Relaxed structures from a DFT study of interstitial B in Si3N4 (P31c)

They can include metastable forms and reference structures, such as a clean host or a free molecule. Learned potentials proposed many of the starting structures, and made any amorphous part.

A periodic cell (BN48Si36, charge -3), relaxed in DD-RSH-CAM:
85
Lattice="3.8763 -6.7139 5.6197 -7.7525 0 5.6197 -3.8763 -6.7139 -5.6197" pbc="T T T"
N -3.847 -6.736 -3.962
N -2.617 -8.864 -2.585
N -6.308 -6.737 -2.612
N -2.713 -4.58 -2.53
N -1.664 -11.107 -1.253
N -4.984 -9.362 -1.264
N -8.762 -6.314 -1.261
N -5.631 -4.513 -1.256
Si -3.518 -8.451 -1.161
N -3.823 -6.756 -1.171
N -1.024 -6.437 -1.194
Si -5.457 -6.239 -1.202
N -1.117 -2.627 -1.248
Si -2.55 -5.584 -1.14
Si -1.322 -9.999 0.034
Si -6.211 -9.597 -0.008
Si -2.362 -2.872 -0.016
Si -0.2 -7.283 0.056
N -2.591 -8.832 0.241
N -6.21 -6.836 0.199
Si -7.892 -6.332 0.237
N -2.622 -4.593 0.242
Si -6.132 -3.868 0.28
N -7.583 -4.687 0.662
N -5.507 -9.067 1.532
N -1.666 -2.334 1.536
N -1.159 -10.812 1.57
Si -10.252 -7.847 1.634
N -0.991 -7.053 1.59
N -8.756 -7.002 1.592
Si -3.544 -5.002 1.633
N -5.005 -4.117 1.599
Si -1.604 -0.609 1.627
Si 0.309 -11.741 1.683
Si -2.537 -7.853 1.678
Si -5.466 -7.347 1.665
N -3.836 -6.727 1.666
B -7.719 -4.456 2.213
N -3.86 -11.211 2.511
N 0.026 -4.481 2.529
Si -4.074 -12.906 2.818
Si -5.203 -10.172 2.814
Si 1.606 -3.84 2.818
Si -9.159 -3.4 2.829
Si -1.332 -3.445 2.818
Si -2.298 -10.565 2.859
Si -7.937 -6.209 2.924
Si -0.199 -6.161 2.856
Si -6.083 -3.784 2.932
N -6.503 -11.306 3.029
N 1.46 -6.64 3.045
N -2.593 -4.627 3.031
N -2.683 -8.878 3.053
N -6.283 -6.817 3.09
N -6.395 -2.055 3.127
N -5.042 -9.335 4.347
Si -6.444 -12.286 4.446
N -0.998 -6.401 4.368
N -5.533 -4.428 4.434
Si -3.56 -8.425 4.486
N -3.843 -6.724 4.483
Si -5.478 -6.148 4.47
Si 2.272 -6.128 4.486
Si -2.522 -5.596 4.478
Si -7.396 -1.714 4.485
N 0.088 -8.89 5.207
N -7.743 -8.958 5.33
N -3.826 -2.314 5.26
Si -6.17 -9.609 5.646
Si -0.167 -7.334 5.612
Si -5.128 -3.227 5.646
N -6.61 -11.287 5.844
N -2.705 -8.882 5.896
N -6.316 -6.734 5.856
N 1.458 -6.67 5.877
N -2.59 -4.625 5.877
N -6.491 -2.143 5.877
N -5.695 -8.971 7.185
N -1.001 -7.033 7.152
N -5.007 -4.116 7.179
Si -2.513 -7.867 7.291
Si -5.497 -7.274 7.282
N -3.85 -6.734 7.289
Si -3.535 -5.028 7.257
N -3.855 -6.715 10.093

A periodic cell (BN48Si36, charge -4, net moment 1 μB), relaxed in DD-RSH-CAM:
85
Lattice="3.8763 -6.7139 5.6197 -7.7525 0 5.6197 -3.8763 -6.7139 -5.6197" pbc="T T T"
N -3.94 -6.673 -4.014
N -2.778 -8.833 -2.551
N -6.392 -6.718 -2.638
N -2.587 -4.549 -2.64
N -3.756 -6.607 -1.372
N -5.471 -4.4 -1.424
N -1.732 -11.069 -1.276
N -8.941 -6.458 -1.343
N -1.144 -2.612 -1.26
N -0.967 -6.337 -1.246
Si -5.474 -6.233 -1.207
Si -2.514 -5.527 -1.202
Si -3.813 -8.336 -1.04
N -5.382 -7.739 -0.216
Si -1.409 -9.923 -0.01
Si -6.132 -9.371 -0.01
Si -0.217 -7.228 0.019
Si -8.067 -7.111 0.039
Si -2.405 -2.839 -0.028
N -2.668 -8.771 0.232
N -2.665 -4.549 0.204
Si -5.956 -3.996 0.178
B -6.592 -5.944 0.43
N -1.188 -10.762 1.501
Si -5.527 -7.239 1.546
N -1.689 -2.305 1.511
Si 0.284 -11.695 1.647
N -8.889 -6.96 1.612
N -1.024 -7.034 1.553
Si -3.57 -4.982 1.619
Si -1.681 -0.569 1.615
N -5.669 -9.037 1.68
Si -10.387 -7.805 1.721
Si -2.592 -7.8 1.66
N -3.855 -6.663 1.691
N -5.002 -4.01 1.665
N 0.021 -4.509 2.379
N -3.914 -11.188 2.554
N -7.704 -4.448 2.592
Si -4.149 -12.891 2.807
Si -2.317 -10.516 2.802
Si -7.904 -6.164 2.825
Si -0.23 -6.151 2.81
Si 1.518 -3.768 2.82
Si -1.328 -3.49 2.752
Si -9.066 -3.412 2.834
Si -5.274 -10.15 2.857
Si -6.136 -3.802 2.937
N -6.553 -11.31 3.034
N -2.726 -8.837 3.027
N 1.418 -6.665 3.044
N -2.614 -4.622 2.982
N -6.293 -6.712 3.141
N -6.558 -2.121 3.072
N -1.028 -6.345 4.345
N -1.063 -2.965 4.321
Si -6.513 -12.298 4.43
N -5.057 -9.345 4.392
N -5.535 -4.372 4.449
Si -3.571 -8.431 4.481
N -3.842 -6.71 4.515
Si -5.481 -6.132 4.508
Si 2.199 -6.09 4.475
Si -2.553 -5.516 4.469
Si -7.457 -1.675 4.491
N 0.049 -8.852 5.198
N -7.772 -8.919 5.335
N -3.908 -2.112 5.372
Si -6.207 -9.587 5.645
Si -0.216 -7.294 5.584
Si -5.195 -3.192 5.689
N -6.595 -11.27 5.821
N -2.752 -4.48 5.819
N -2.759 -9.005 5.892
N -6.318 -6.734 5.892
N 1.389 -6.628 5.862
N -6.522 -2.065 5.879
N -1.07 -7.026 7.114
N -5.572 -9.014 7.174
Si -2.563 -7.901 7.242
Si -3.571 -4.977 7.24
N -5.043 -4.042 7.201
Si -5.496 -7.281 7.301
N -3.866 -6.716 7.278
N -3.944 -6.694 10.084

A periodic cell (BN48Si36, charge -5), relaxed in DD-RSH-CAM:
85
Lattice="3.8763 -6.7139 5.6197 -7.7525 0 5.6197 -3.8763 -6.7139 -5.6197" pbc="T T T"
N -3.938 -6.676 -4.009
N -2.78 -8.843 -2.559
N -6.389 -6.731 -2.616
N -2.591 -4.547 -2.633
N -3.762 -6.622 -1.351
N -5.465 -4.377 -1.413
N -1.733 -11.073 -1.282
N -8.947 -6.465 -1.342
N -0.971 -6.345 -1.253
N -1.151 -2.59 -1.252
Si -2.527 -5.539 -1.198
Si -5.499 -6.269 -1.112
Si -3.828 -8.374 -1.034
N -5.31 -7.841 -0.22
Si -1.403 -9.931 -0.007
Si -6.099 -9.394 -0.014
Si -0.218 -7.232 0.007
Si -8.039 -7.08 0.044
Si -2.41 -2.83 -0.026
N -2.657 -8.788 0.23
N -2.666 -4.54 0.199
Si -6.041 -4.017 0.181
B -6.626 -5.866 0.409
N -1.186 -10.764 1.506
Si -5.534 -7.221 1.462
N -1.022 -7.046 1.546
N -1.688 -2.306 1.513
Si -2.6 -7.804 1.649
N -8.893 -6.96 1.613
Si -3.597 -4.979 1.599
Si -1.683 -0.566 1.635
Si 0.281 -11.698 1.658
N -5.696 -9.041 1.698
Si -10.383 -7.807 1.723
N -3.856 -6.663 1.672
N -5.021 -4.002 1.658
N 0.029 -4.527 2.34
N -3.913 -11.186 2.562
N -7.717 -4.428 2.653
Si -1.327 -3.515 2.733
Si -4.135 -12.889 2.824
Si -2.311 -10.515 2.824
Si -7.899 -6.151 2.811
Si -0.229 -6.159 2.8
Si 1.514 -3.774 2.81
Si -5.274 -10.144 2.861
Si -6.138 -3.796 2.939
Si -9.074 -3.405 2.853
N -6.554 -11.312 3.04
N -2.734 -8.83 3.021
N 1.421 -6.668 3.043
N -2.623 -4.634 2.959
N -6.288 -6.689 3.118
N -6.556 -2.109 3.072
N -1.025 -6.339 4.338
N -1.039 -3.057 4.306
Si -6.509 -12.299 4.435
N -5.054 -9.344 4.4
Si -3.571 -8.419 4.479
N -3.845 -6.7 4.505
Si -5.482 -6.123 4.491
Si 2.199 -6.092 4.479
Si -2.553 -5.51 4.455
N -5.52 -4.36 4.45
Si -7.453 -1.671 4.492
N 0.063 -8.823 5.189
N -7.765 -8.927 5.333
N -3.885 -2.1 5.374
Si -0.214 -7.277 5.59
Si -6.201 -9.591 5.651
Si -5.174 -3.176 5.685
N -6.597 -11.272 5.827
N -2.752 -4.491 5.817
N -2.765 -8.969 5.891
N -6.316 -6.736 5.882
N 1.392 -6.612 5.875
N -6.516 -2.064 5.877
N -1.066 -7.011 7.121
N -5.577 -9.012 7.182
Si -2.56 -7.889 7.24
Si -3.568 -4.973 7.241
N -5.037 -4.036 7.199
Si -5.494 -7.278 7.295
N -3.869 -6.708 7.282
N -3.943 -6.691 10.089

A periodic cell (BN48Si36, charge -3), relaxed in HSE06:
85
Lattice="3.8763 -6.7139 5.6197 -7.7525 0 5.6197 -3.8763 -6.7139 -5.6197" pbc="T T T"
N -3.847 -6.74 -3.958
N -2.608 -8.86 -2.579
N -6.312 -6.747 -2.61
N -2.718 -4.575 -2.525
N -1.665 -11.108 -1.258
N -4.98 -9.364 -1.27
N -8.765 -6.325 -1.265
N -5.623 -4.512 -1.257
Si -3.516 -8.451 -1.158
N -3.823 -6.756 -1.168
N -1.023 -6.43 -1.194
Si -5.457 -6.24 -1.202
N -1.111 -2.633 -1.249
Si -2.55 -5.583 -1.137
Si -1.323 -10.002 0.03
Si -6.209 -9.589 -0.014
Si -2.368 -2.873 -0.026
Si -0.201 -7.281 0.054
N -2.594 -8.838 0.247
N -6.212 -6.835 0.203
Si -7.895 -6.326 0.235
N -2.61 -4.597 0.248
Si -6.134 -3.87 0.281
N -7.596 -4.677 0.665
N -5.508 -9.067 1.531
N -1.668 -2.335 1.526
N -1.154 -10.814 1.568
Si -10.25 -7.847 1.637
N -0.992 -7.057 1.589
N -8.751 -7.006 1.594
Si -3.542 -5.002 1.634
N -5.002 -4.116 1.601
Si -1.606 -0.61 1.626
Si 0.311 -11.746 1.685
Si -2.538 -7.854 1.681
Si -5.467 -7.347 1.668
N -3.837 -6.727 1.672
B -7.718 -4.456 2.217
N -3.856 -11.214 2.5
N 0.027 -4.481 2.515
Si -4.078 -12.911 2.814
Si -5.202 -10.175 2.811
Si 1.609 -3.838 2.811
Si -9.158 -3.404 2.828
Si -1.332 -3.442 2.81
Si -2.293 -10.565 2.856
Si -7.935 -6.207 2.924
Si -0.202 -6.162 2.852
Si -6.085 -3.784 2.931
N -6.51 -11.3 3.037
N -2.6 -4.618 3.036
N -2.674 -8.877 3.059
N -6.283 -6.823 3.098
N 1.456 -6.648 3.051
N -6.394 -2.055 3.132
N -5.038 -9.336 4.344
Si -6.444 -12.29 4.448
N -1 -6.4 4.367
N -5.536 -4.427 4.436
Si -3.557 -8.422 4.487
N -3.84 -6.72 4.488
Si -5.477 -6.148 4.476
Si 2.268 -6.129 4.491
Si -2.521 -5.589 4.48
Si -7.396 -1.714 4.491
N 0.076 -8.902 5.189
N -3.825 -2.299 5.242
N -7.743 -8.958 5.319
Si -6.169 -9.61 5.641
Si -0.171 -7.343 5.604
Si -5.126 -3.216 5.64
N -6.601 -11.291 5.849
N -2.709 -8.882 5.901
N -6.318 -6.727 5.864
N 1.449 -6.664 5.883
N -2.585 -4.617 5.881
N -6.501 -2.15 5.885
N -1.001 -7.034 7.145
N -5.692 -8.973 7.181
N -5.001 -4.112 7.173
Si -2.512 -7.867 7.296
Si -5.497 -7.274 7.287
N -3.85 -6.735 7.292
Si -3.532 -5.027 7.26
N -3.86 -6.716 10.097

A periodic cell (BN48Si36, net moment 1 μB), relaxed in HSE06:
85
Lattice="3.8763 -6.7139 5.6197 -7.7525 0 5.6197 -3.8763 -6.7139 -5.6197" pbc="T T T"
N -3.882 -6.706 -3.971
N -2.699 -8.861 -2.612
N -6.334 -6.644 -2.603
N -2.62 -4.587 -2.588
N -1.662 -11.1 -1.291
N -8.781 -6.397 -1.284
N -1.017 -6.423 -1.279
N -5.572 -4.401 -1.264
N -1.155 -2.597 -1.269
N -5.04 -9.323 -1.227
Si -3.557 -8.414 -1.165
N -3.868 -6.709 -1.168
Si -5.502 -6.132 -1.163
Si -2.547 -5.588 -1.168
Si -1.35 -9.998 0.027
Si -7.982 -7.272 -0.004
Si -0.211 -7.267 0.016
Si -5.223 -3.268 0.001
Si -2.295 -2.879 0.016
Si -6.179 -9.633 0.064
N -2.62 -8.824 0.221
N -6.311 -6.793 0.215
N -2.655 -4.573 0.216
N -1.196 -10.843 1.544
N -8.796 -6.982 1.519
N -1.023 -6.998 1.532
N -5.033 -4.1 1.527
Si -10.321 -7.827 1.636
N -3.853 -6.721 1.637
Si -3.556 -5.01 1.635
N -1.698 -2.306 1.563
Si -1.636 -0.567 1.643
Si 0.305 -11.718 1.658
N -5.587 -9.09 1.687
Si -2.534 -7.84 1.652
Si -5.467 -7.297 1.656
N -7.75 -4.465 2.506
N -0.035 -4.474 2.54
N -3.946 -11.13 2.56
Si -7.25 -9.331 2.693
Si -4.104 -12.83 2.805
Si -2.34 -10.541 2.825
Si -0.225 -6.164 2.82
Si -7.976 -6.147 2.807
Si -6.176 -3.818 2.801
Si 1.539 -3.847 2.799
Si -9.09 -3.421 2.816
B -5.106 -10.247 2.929
Si -1.373 -3.432 2.852
N -6.451 -11.178 3.046
N -2.624 -8.844 3.035
N -6.315 -6.656 3.006
N 1.428 -6.675 3.019
N -2.647 -4.603 3.033
N -6.537 -2.128 3.02
N -5.004 -9.431 4.293
N -1.03 -6.425 4.341
N -5.56 -4.397 4.326
Si -3.572 -8.447 4.43
N -3.883 -6.735 4.447
Si -5.5 -6.128 4.448
Si 2.259 -6.128 4.444
Si -2.563 -5.615 4.44
Si -7.427 -1.681 4.441
Si -6.417 -12.264 4.471
N 0.008 -8.951 5.323
N -7.739 -8.965 5.427
N -3.882 -2.257 5.362
Si -6.132 -9.603 5.624
Si -0.219 -7.265 5.62
Si -5.253 -3.298 5.622
N -2.621 -8.816 5.83
N -6.315 -6.756 5.82
N 1.43 -6.738 5.824
N -2.661 -4.604 5.822
N -6.504 -2.104 5.831
N -6.546 -11.277 5.86
N -5.508 -9.009 7.148
N -5.17 -4.257 7.086
N -1.018 -6.998 7.152
Si -3.55 -4.972 7.247
Si -2.547 -7.825 7.253
Si -5.48 -7.268 7.257
N -3.846 -6.686 7.282
N -3.854 -6.684 10.064

A periodic cell (BN48Si36, charge -3), relaxed in DD-RSH-CAM:
85
Lattice="3.8763 -6.7139 5.6197 -7.7525 0 5.6197 -3.8763 -6.7139 -5.6197" pbc="T T T"
N -3.856 -6.728 -3.961
N -2.654 -8.872 -2.571
N -6.316 -6.749 -2.614
N -2.706 -4.576 -2.539
N -1.662 -11.098 -1.25
N -5.009 -9.336 -1.265
N -8.778 -6.371 -1.283
N -5.633 -4.528 -1.251
N -1.102 -2.646 -1.271
N -3.806 -6.745 -1.182
N -1.012 -6.424 -1.19
Si -5.442 -6.243 -1.215
Si -3.528 -8.44 -1.147
Si -2.537 -5.576 -1.148
Si -1.323 -9.99 0.038
Si -6.215 -9.497 0.015
Si -2.357 -2.865 -0.038
Si -0.195 -7.268 0.056
N -2.595 -8.829 0.249
N -6.125 -6.924 0.18
Si -7.876 -6.695 0.186
N -2.614 -4.583 0.232
Si -6.201 -3.961 0.299
N -7.565 -4.897 0.665
N -1.66 -2.326 1.521
N -1.158 -10.806 1.574
N -5.492 -9.059 1.562
N -8.762 -7.073 1.642
N -0.978 -7.052 1.596
Si -3.538 -4.989 1.621
N -5.01 -4.138 1.592
Si -1.61 -0.602 1.619
Si 0.311 -11.737 1.679
Si -10.278 -7.852 1.662
Si -2.519 -7.853 1.689
Si -5.418 -7.336 1.687
N -3.801 -6.718 1.679
B -7.725 -4.491 2.15
N -3.858 -11.217 2.516
N 0.019 -4.473 2.532
Si -4.085 -12.913 2.813
Si -5.195 -10.179 2.826
Si 1.595 -3.834 2.83
Si -9.148 -3.406 2.794
Si -1.332 -3.427 2.812
Si -2.295 -10.57 2.869
Si -7.935 -6.216 2.914
Si -0.2 -6.15 2.86
Si -6.09 -3.795 2.915
N -6.493 -11.314 3.027
N 1.462 -6.622 3.044
N -2.601 -4.596 3.025
N -2.678 -8.88 3.062
N -6.258 -6.785 3.088
N -6.406 -2.067 3.119
N -5.041 -9.337 4.353
N -1.005 -6.369 4.376
N -5.487 -4.385 4.433
Si -6.428 -12.297 4.452
Si -3.555 -8.431 4.497
N -3.828 -6.716 4.495
Si -5.46 -6.122 4.477
Si 2.276 -6.117 4.487
Si -2.53 -5.558 4.472
Si -7.402 -1.711 4.476
N 0.108 -8.862 5.178
N -7.749 -8.945 5.327
N -3.865 -2.115 5.39
Si -6.181 -9.6 5.641
Si -0.164 -7.319 5.603
Si -5.14 -3.185 5.667
N -6.609 -11.28 5.838
N -2.675 -4.528 5.838
N -2.748 -8.941 5.916
N -6.312 -6.71 5.854
N 1.456 -6.648 5.877
N -6.51 -2.128 5.882
N -1.012 -7.029 7.133
N -5.701 -8.955 7.174
N -5.009 -4.085 7.189
Si -2.521 -7.881 7.28
Si -5.497 -7.26 7.279
N -3.848 -6.721 7.278
Si -3.542 -5.008 7.258
N -3.858 -6.712 10.092

A periodic cell (BN48Si36, net moment 1 μB), relaxed in DD-RSH-CAM:
85
Lattice="3.8763 -6.7139 5.6197 -7.7525 0 5.6197 -3.8763 -6.7139 -5.6197" pbc="T T T"
N -3.879 -6.709 -3.976
N -2.71 -8.864 -2.614
N -6.333 -6.637 -2.609
N -2.613 -4.598 -2.595
N -1.664 -11.096 -1.285
N -8.781 -6.402 -1.277
N -1.018 -6.421 -1.276
N -5.569 -4.399 -1.262
N -1.153 -2.597 -1.269
N -5.047 -9.328 -1.228
Si -3.565 -8.414 -1.168
N -3.87 -6.71 -1.171
Si -5.502 -6.131 -1.168
Si -2.549 -5.589 -1.169
Si -1.348 -9.995 0.033
Si -7.976 -7.271 0.001
Si -0.213 -7.268 0.018
Si -5.223 -3.264 0.003
Si -2.297 -2.878 0.014
Si -6.181 -9.632 0.067
N -2.615 -8.817 0.21
N -6.306 -6.793 0.212
N -2.669 -4.569 0.21
N -1.196 -10.84 1.549
N -8.794 -6.985 1.521
N -1.024 -6.997 1.535
N -5.034 -4.096 1.528
Si -10.32 -7.829 1.636
Si -2.536 -7.84 1.646
N -3.851 -6.716 1.633
Si -3.556 -5.007 1.635
N -1.697 -2.305 1.557
Si -1.635 -0.566 1.641
Si 0.302 -11.721 1.657
N -5.592 -9.083 1.688
Si -5.464 -7.291 1.654
N -7.751 -4.466 2.523
N -3.941 -11.135 2.578
N -0.036 -4.476 2.553
Si -7.23 -9.346 2.684
Si -4.106 -12.833 2.813
Si -2.339 -10.538 2.83
Si -0.221 -6.164 2.821
Si -7.975 -6.148 2.81
Si -6.177 -3.82 2.804
Si 1.536 -3.847 2.804
Si -9.091 -3.423 2.818
Si -1.369 -3.429 2.847
B -5.099 -10.261 2.945
N -6.448 -11.188 3.041
N -2.636 -8.844 3.026
N 1.434 -6.667 3.014
N -6.311 -6.646 3.001
N -2.634 -4.609 3.026
N -6.548 -2.131 3.013
N -5.005 -9.432 4.301
N -1.027 -6.425 4.341
N -5.561 -4.396 4.329
Si -3.571 -8.449 4.428
N -3.883 -6.738 4.442
Si -5.497 -6.128 4.445
Si 2.258 -6.124 4.443
Si -2.563 -5.62 4.435
Si -7.427 -1.679 4.439
Si -6.417 -12.267 4.469
N 0.008 -8.949 5.338
N -7.739 -8.963 5.441
N -3.884 -2.256 5.377
Si -6.138 -9.609 5.628
Si -0.219 -7.265 5.624
Si -5.253 -3.297 5.626
N -2.615 -8.806 5.827
N -6.314 -6.767 5.811
N 1.433 -6.747 5.819
N -2.671 -4.6 5.807
N -6.496 -2.094 5.824
N -6.557 -11.281 5.855
N -5.512 -9.012 7.15
N -5.17 -4.252 7.092
N -1.018 -6.997 7.155
Si -3.55 -4.97 7.236
Si -2.549 -7.819 7.253
Si -5.481 -7.27 7.253
N -3.85 -6.683 7.276
N -3.856 -6.682 10.061

A periodic cell (BN48Si36, charge -2, atomic moments summing to 0.7 μB), relaxed in r2SCAN:
85
Lattice="3.8763 -6.7139 5.6197 -7.7525 0 5.6197 -3.8763 -6.7139 -5.6197" pbc="T T T"
N -3.837 -6.705 -3.953
N -2.671 -8.853 -2.565
N -2.6 -4.597 -2.57
N -6.299 -6.782 -2.536
N -1.693 -11.191 -1.266
N -5.037 -9.304 -1.267
N -8.768 -6.417 -1.253
N -1.135 -2.636 -1.259
N -1.005 -6.386 -1.249
N -5.489 -4.405 -1.18
Si -3.554 -8.39 -1.139
N -3.852 -6.694 -1.142
Si -5.487 -6.137 -1.146
Si -2.528 -5.581 -1.143
Si -6.165 -9.608 0.025
Si -7.954 -7.262 0.022
Si -0.182 -7.342 -0.016
Si -2.28 -2.887 0.024
Si -5.192 -3.265 0.067
N -2.652 -8.791 0.246
N -6.322 -6.705 0.244
Si -2.121 -10.466 0.253
N -2.645 -4.574 0.251
N -3.627 -11.19 0.678
N -1 -7.001 1.522
Si 0.353 -11.696 1.64
N -1.069 -10.765 1.619
N -5.68 -8.976 1.568
N -8.746 -7.036 1.568
N -4.993 -4.084 1.593
N -1.647 -2.336 1.557
Si -10.287 -7.837 1.675
Si -2.51 -7.83 1.673
Si -5.503 -7.273 1.669
N -3.86 -6.716 1.679
Si -3.531 -5.022 1.678
Si -1.583 -0.6 1.683
B -3.801 -11.163 2.131
N -7.727 -4.479 2.515
N 0.026 -4.487 2.534
Si -4.082 -12.925 2.819
Si -5.278 -10.146 2.814
Si -7.954 -6.163 2.849
Si -0.203 -6.184 2.817
Si -6.16 -3.835 2.848
Si -1.319 -3.451 2.845
Si -9.082 -3.438 2.806
Si -2.197 -10.494 2.928
Si 1.597 -3.826 2.861
N 1.428 -6.757 3.036
N -6.594 -11.291 3.085
N -2.523 -8.766 3.114
N -6.297 -6.651 3.058
N -2.601 -4.609 3.063
N -6.532 -2.152 3.062
N -1.016 -6.441 4.349
N -4.991 -9.37 4.358
Si 2.267 -6.199 4.438
N -5.545 -4.393 4.378
Si -6.427 -12.297 4.473
Si -3.542 -8.433 4.467
N -3.857 -6.721 4.492
Si -5.484 -6.13 4.5
Si -2.533 -5.607 4.489
Si -7.417 -1.717 4.482
N -7.695 -8.916 5.199
N 0.026 -8.952 5.335
N -3.865 -2.235 5.309
Si -6.245 -9.593 5.592
Si -0.194 -7.25 5.646
Si -5.204 -3.271 5.651
N 1.491 -6.821 5.845
N -6.471 -11.315 5.865
N -2.634 -8.863 5.874
N -6.313 -6.667 5.886
N -2.704 -4.578 5.858
N -6.488 -2.118 5.87
N -5.538 -9.043 7.145
N -1.003 -7.133 7.182
N -5.032 -4.086 7.184
Si -2.554 -7.867 7.284
Si -5.499 -7.318 7.256
N -3.863 -6.732 7.292
Si -3.571 -5.023 7.299
N -3.85 -6.739 10.09
